Relaxed structures: ScGeTe3

In a sheet of ScGeTe3, one Te atom in 12 (next to 3 Ge and 3 Sc) was replaced by Se or I. All runs used one cell of 20 atoms, in which the atoms and the in-plane lattice relaxed.

A sheet of ScGeTe3, relaxed in r2SCAN:
20
Lattice="0 -7.9274 0 7.3232 3.9637 0 0 0 20.0775" pbc="T T F"
Te 2.857 -4.955 6.536
Te 6.659 -2.973 6.532
Te 2.857 -0.991 6.536
Te 6.659 0.991 6.532
Ge 4.266 -2.973 7.765
Ge 4.266 0.991 7.765
Sc 0.459 -4.955 8.318
Sc 0.459 -0.991 8.318
Te 5.361 -4.955 9.936
Te 5.361 -0.991 9.936
Te 1.648 -6.936 10.142
Te 1.648 -2.973 10.142
Sc 6.55 -2.973 11.76
Sc 6.55 0.991 11.76
Ge 2.743 -4.955 12.312
Ge 2.743 -0.991 12.312
Te 0.35 -4.955 13.545
Te 4.152 -2.973 13.541
Te 0.35 -0.991 13.545
Te 4.152 0.991 13.541

A sheet of ScGeTe3, relaxed in PBEsol:
20
Lattice="0 -7.7536 0 7.1974 3.8768 0 0 0 20.0775" pbc="T T F"
Te 2.708 -4.846 6.557
Te 6.511 -2.908 6.571
Te 2.708 -0.969 6.557
Te 6.511 0.969 6.571
Ge 4.117 -2.908 7.838
Ge 4.117 0.969 7.838
Sc 0.414 -4.846 8.364
Sc 0.414 -0.969 8.364
Te 5.2 -4.846 9.957
Te 5.2 -0.969 9.957
Te 1.689 -6.784 10.12
Te 1.689 -2.908 10.12
Sc 6.474 -2.908 11.714
Sc 6.474 0.969 11.714
Ge 2.771 -4.846 12.24
Ge 2.771 -0.969 12.24
Te 0.378 -4.846 13.507
Te 4.181 -2.908 13.52
Te 0.378 -0.969 13.507
Te 4.181 0.969 13.52

A sheet of ScGeTe3, relaxed in HSE06:
20
Lattice="0 -7.8729 0 7.2934 3.9364 0 0 0 20.0775" pbc="T T F"
Te 2.833 -4.921 6.549
Te 6.63 -2.952 6.545
Te 2.833 -0.984 6.549
Te 6.63 0.984 6.545
Ge 4.241 -2.952 7.776
Ge 4.241 0.984 7.776
Sc 0.452 -4.921 8.332
Sc 0.452 -0.984 8.332
Te 5.32 -4.921 9.929
Te 5.32 -0.984 9.929
Te 1.66 -6.889 10.149
Te 1.66 -2.952 10.149
Sc 6.529 -2.952 11.746
Sc 6.529 0.984 11.746
Ge 2.74 -4.921 12.301
Ge 2.74 -0.984 12.301
Te 0.35 -4.921 13.532
Te 4.148 -2.952 13.529
Te 0.35 -0.984 13.532
Te 4.148 0.984 13.529

Se substituting for Te (next to 3 Ge and 3 Sc) in a sheet of ScGeTe3, 1 in 12, relaxed in r2SCAN:
20
Lattice="0 -7.926 0 7.2979 3.963 0 0 0 20.0775" pbc="T T F"
Te 2.776 -0.991 6.523
Te 2.843 -4.954 6.631
Te 6.601 -2.98 6.573
Te 6.601 0.998 6.573
Ge 4.197 -2.889 7.797
Ge 4.197 0.907 7.797
Sc 0.438 -4.954 8.314
Sc 0.366 -0.991 8.414
Te 5.339 -0.991 9.937
Se 5.548 2.972 10.037
Te 1.701 -6.912 10.123
Te 1.701 -2.996 10.123
Sc 6.524 -3.068 11.662
Sc 6.524 1.087 11.662
Ge 2.762 -0.991 12.242
Ge 2.708 -4.954 12.365
Te 0.298 -4.954 13.474
Te 4.166 -2.98 13.5
Te 0.396 -0.991 13.529
Te 4.166 0.999 13.5

Se substituting for Te (next to 3 Ge and 3 Sc) in a sheet of ScGeTe3, 1 in 12, relaxed in PBEsol:
20
Lattice="0 -7.735 0 7.1715 3.8675 0 0 0 20.0775" pbc="T T F"
Te 2.682 -4.834 6.608
Te 6.443 -2.909 6.608
Te 2.641 -0.967 6.585
Te 6.443 0.975 6.608
Ge 4.041 -2.864 7.894
Ge 4.041 0.93 7.894
Sc 0.395 -4.834 8.354
Sc 0.338 -0.967 8.438
Se 5.373 -4.834 10.019
Te 5.191 -0.967 9.965
Te 1.738 -6.742 10.104
Te 1.738 -2.927 10.104
Sc 6.437 -2.985 11.615
Sc 6.437 1.051 11.615
Ge 2.805 -0.967 12.181
Ge 2.737 -4.834 12.282
Te 0.329 -4.834 13.441
Te 4.203 -2.904 13.491
Te 0.426 -0.967 13.48
Te 4.203 0.97 13.491

Se substituting for Te (next to 3 Ge and 3 Sc) in a sheet of ScGeTe3, 1 in 12, relaxed in HSE06:
20
Lattice="0 -7.8831 0 7.2718 3.9416 0 0 0 20.0775" pbc="T T F"
Te 2.761 -0.985 6.538
Te 6.577 -2.965 6.583
Te 6.577 0.994 6.583
Te 2.825 -4.927 6.658
Ge 4.183 -2.872 7.817
Ge 4.183 0.901 7.817
Sc 0.425 -4.927 8.325
Sc 0.374 -0.985 8.419
Te 5.303 -0.985 9.939
Se 5.516 2.956 10.017
Te 1.711 -6.863 10.128
Te 1.711 -2.991 10.128
Sc 6.507 -3.06 11.648
Sc 6.507 1.089 11.648
Ge 2.76 -0.985 12.202
Ge 2.685 -4.927 12.389
Te 0.275 -4.927 13.466
Te 4.157 -2.964 13.481
Te 0.406 -0.985 13.508
Te 4.157 0.993 13.481

I substituting for Te (next to 3 Ge and 3 Sc) in a sheet of ScGeTe3, 1 in 12, relaxed in r2SCAN:
20
Lattice="0 -8.0406 0 7.3279 4.0203 0 0 0 20.0775" pbc="T T F"
Te 2.775 -1.005 6.395
Te 2.766 -5.025 6.571
Te 6.549 -3.016 6.583
Te 6.549 1.006 6.583
Ge 4.086 -2.93 7.759
Ge 4.086 0.919 7.759
Sc 0.467 -1.005 8.245
Sc 0.386 -5.025 8.314
Te 5.381 -1.005 10.047
Te 1.663 -7.043 10.054
I 5.411 -5.025 10.063
Te 1.663 -3.008 10.054
Sc 6.666 -2.969 11.821
Sc 6.666 0.959 11.821
Ge 2.876 -1.005 12.203
Ge 2.795 -5.025 12.359
Te 4.221 -3.013 13.515
Te 0.479 -1.005 13.492
Te 4.221 1.003 13.515
Te 0.429 -5.025 13.62

I substituting for Te (next to 3 Ge and 3 Sc) in a sheet of ScGeTe3, 1 in 12, relaxed in PBEsol:
20
Lattice="0 -7.8596 0 7.2355 3.9298 0 0 0 20.0775" pbc="T T F"
Te 2.679 -0.982 6.444
Te 2.663 -4.912 6.603
Te 6.447 -2.95 6.635
Te 6.447 0.985 6.635
Ge 3.986 -2.868 7.847
Ge 3.986 0.903 7.847
Sc 0.446 -0.982 8.295
Sc 0.367 -4.912 8.353
I 5.301 -4.912 10.043
Te 5.26 -0.982 10.032
Te 1.699 -6.876 10.062
Te 1.699 -2.948 10.062
Sc 6.593 -2.908 11.77
Sc 6.593 0.943 11.77
Ge 2.904 -0.982 12.136
Ge 2.781 -4.912 12.278
Te 0.498 -0.982 13.438
Te 4.239 -2.954 13.478
Te 4.239 0.989 13.478
Te 0.429 -4.912 13.571

I substituting for Te (next to 3 Ge and 3 Sc) in a sheet of ScGeTe3, 1 in 12, relaxed in HSE06:
20
Lattice="0 -8.0297 0 7.2852 4.0148 0 0 0 20.0775" pbc="T T F"
Te 2.772 -1.004 6.412
Te 2.768 -5.019 6.616
Te 6.544 -3.01 6.597
Te 6.544 1.003 6.597
Ge 4.097 -2.915 7.77
Ge 4.097 0.908 7.77
Sc 0.387 -5.019 8.331
Sc 0.473 -1.004 8.26
I 5.361 -5.019 10.05
Te 5.33 -1.004 10.034
Te 1.669 -7.032 10.072
Te 1.669 -3.005 10.072
Sc 6.621 -2.969 11.799
Sc 6.621 0.961 11.799
Ge 2.823 -1.004 12.171
Ge 2.751 -5.019 12.365
Te 4.181 -3.003 13.484
Te 0.447 -1.004 13.478
Te 4.181 0.995 13.484
Te 0.391 -5.019 13.611
